Sc2AlGa3N6 (Pm)

This crystal was modelled from Sc2InGa3N6 (Pm; itself made from ScN by substitution) by replacing In by Al.

PBEsol: plane-wave DFT (VASP), gave the structure
MACE-MPA-0: machine-learned potential, relaxed for itself

Computing times, on virtual CPUs of a shared server
Method | k-points | One run
PBEsol (VASP) | 5×8×3 | 4.9 min on 2 CPUs
MACE-MPA-0 | n/a | under 1 s on 1 CPU
One run is the wall time to compute the 12-atom cell from scratch, at fixed geometry with those k-points, plus any analysis of its bands, orbitals and charges, which differs between methods.

Property | PBEsol | MACE-MPA-0
Band gap (eV) | 0.59 | n/a
Formation energy (eV/atom) | −0.948 | −0.822
Volume per atom (Å³) | 9.90 | 10.20
Bulk modulus (GPa) | n/a | 205
Harmonic-mean electron mass (m_e) | 0.245 | n/a

In PBEsol the gap is indirect; the valence edge is mainly N p; the conduction edge is mainly Ga s.

At 0 K, MACE-MPA-0 finds no imaginary vibration in a supercell of 48 atoms.

The crystal is monoclinic (Pm). Its primitive cell in POSCAR format:
Sc2AlGa3N6
1.0
5.2519 0 0.0136
0 3.0523 0
0.0108 0 7.4095
N Sc Ga Al
6 2 3 1
Direct
0.6587 0 0.1625
0.184 0.5 0.1682
0.0089 0 0.4962
0.8172 0.5 0.8371
0.4946 0.5 0.4932
0.3345 0 0.8426
0.1683 0.5 0.6726
0.8338 0.5 0.3278
0.9999 0 0.0029
0.499 0.5 0.0009
0.667 0 0.6639
0.3342 0 0.3322

Sc has 6 N at 2.16 to 2.21 Å; Al has 6 N at 2.09 to 2.11 Å; Ga has 6 N at 2.06 to 2.19 Å.